Relaxed structures: NbSiC2

One point defect at a time was put into NbSiC2: C-on-Si antisite; Si-on-Nb antisite. The perfect cell has 36 atoms. Its lattice was held, and the atoms relaxed.

A neutral C-on-Si antisite in NbSiC2 (P3m1), 36-atom cell, relaxed in PBEsol (VASP):
{"group": "R3m", "cell": {"a": 9.583, "c": 16.515}, "sites": [["C", "3a", 0, 0, 0.0555], ["C", "3a", 0, 0, 0.148], ["C", "3a", 0, 0, 0.505], ["C", "3a", 0, 0, 0.8406], ["C", "9b", 0.195, 0.0975, 0.023], ["C", "9b", 0.222, 0.444, 0.0217], ["C", "9b", 0.222, 0.111, 0.6925], ["C", "18c", 0.0013, 0.3316, 0.1726], ["Nb", "9b", 0.2083, 0.1042, 0.2199], ["Nb", "9b", 0.2195, 0.1097, 0.5606], ["Nb", "9b", 0.2215, 0.443, 0.5586], ["Si", "3a", 0, 0, 0.3825], ["Si", "3a", 0, 0, 0.7237], ["Si", "18c", 0.0024, 0.3288, 0.055]]}

A neutral Si-on-Nb antisite in NbSiC2 (P3m1), 36-atom cell, relaxed in PBEsol (VASP):
{"group": "R3m", "cell": {"a": 9.583, "c": 16.515}, "sites": [["C", "3a", 0, 0, 0.2292], ["C", "3a", 0, 0, 0.5823], ["C", "3a", 0, 0, 0.9119], ["C", "9b", 0.1052, 0.2103, 0.0668], ["C", "9b", 0.1057, 0.5529, 0.3963], ["C", "9b", 0.1071, 0.2142, 0.3867], ["C", "18c", 0.0003, 0.3308, 0.9115], ["Nb", "3a", 0, 0, 0.4472], ["Nb", "3a", 0, 0, 0.7797], ["Nb", "18c", 0.0042, 0.3291, 0.4467], ["Si", "3a", 0, 0, 0.1108], ["Si", "9b", 0.1096, 0.2193, 0.948], ["Si", "9b", 0.1097, 0.2194, 0.272], ["Si", "9b", 0.1104, 0.5552, 0.2769]]}
